Relaxed structures: BaCu2O2

In BaCu2O2, every Cu atom was replaced by Li, Ag or Au. Each began in the structure of BaCu2O2, and the atoms and the lattice relaxed within its symmetry.

BaCu2O2 (I41/amd), relaxed in WC (SIESTA):
{"group": "I4_1/amd", "origin": 2, "cell": {"a": 5.656, "c": 10.059}, "sites": [["Ba", "4a", 0, 0.25, 0.875], ["Cu", "8d", 0, 0, 0.5], ["O", "8e", 0, 0.25, 0.1333]]}

BaLi2O2 (I41/amd), relaxed in WC (SIESTA):
{"group": "I4_1/amd", "origin": 2, "cell": {"a": 5.548, "c": 10.239}, "sites": [["Ba", "4a", 0, 0.25, 0.875], ["Li", "8d", 0, 0, 0.5], ["O", "8e", 0, 0.25, 0.1337]]}

BaAg2O2 (I41/amd), relaxed in WC (SIESTA):
{"group": "I4_1/amd", "origin": 2, "cell": {"a": 5.794, "c": 10.814}, "sites": [["Ag", "8d", 0, 0, 0.5], ["Ba", "4a", 0, 0.25, 0.875], ["O", "8e", 0, 0.25, 0.1119]]}

BaAu2O2 (I41/amd), relaxed in PBEsol (Quantum ESPRESSO):
{"group": "I4_1/amd", "origin": 2, "cell": {"a": 5.927, "c": 10.6}, "sites": [["Au", "8d", 0, 0, 0.5], ["Ba", "4a", 0, 0.25, 0.875], ["O", "8e", 0, 0.25, 0.1195]]}

BaAu2O2 (I41/amd), relaxed in WC (SIESTA):
{"group": "I4_1/amd", "origin": 2, "cell": {"a": 5.922, "c": 10.635}, "sites": [["Au", "8d", 0, 0, 0.5], ["Ba", "4a", 0, 0.25, 0.875], ["O", "8e", 0, 0.25, 0.1171]]}
